Crystal record: NaFe2SbAs (I4mm)

NaFe2SbAs was modelled from KFe2SbAs (I4mm; itself made from KFe2As2 by substitution) by replacing K by Na.

Structure relaxed by PBEsol in the program VASP. Relaxed separately: the machine-learned potential MACE-MPA-0.

Computing times, on virtual CPUs of a shared server
Method | k-points | One run
PBEsol (VASP) | 10×10×10 | 2 min on 2 CPUs
MACE-MPA-0 | n/a | under 1 s on 1 CPU
One run is the wall time to compute the 5-atom cell from scratch, at fixed geometry with those k-points, plus any analysis of its bands, orbitals and charges, which differs between methods.

The density of states is a broadened average over interpolated bands, and can be 20% or more from the value at the Fermi level itself. Bulk NaFe2SbAs was computed with parallel spins. At its relaxed geometry under PBEsol, the lower of two antiparallel starts ends about 20 meV per magnetic atom higher, and no other order was tried.

Property | Method and value
Formation energy (eV/atom) | PBEsol gives −0.130, MACE-MPA-0 gives −0.099
Spin moment per atom (μB) | PBEsol gives 0.68
Volume per atom (Å³) | PBEsol gives 18.99, MACE-MPA-0 gives 19.71
Density of states at E_F (states/eV per atom) | PBEsol gives 0.50

It has no band gap in PBEsol, and the states at the Fermi level are mainly Fe d.

At 0 K, MACE-MPA-0 finds it unstable against strain.

{"space_group": "I4mm (No. 107)", "abc_angstrom": [3.512, 3.512, 15.393], "angles": [90, 90, 90], "sites": [["Na", "2a", 0, 0, 0.0213], ["Fe", "4b", 0, 0.5, 0.2399], ["As", "2a", 0, 0, 0.6364], ["Sb", "2a", 0, 0, 0.3624]]}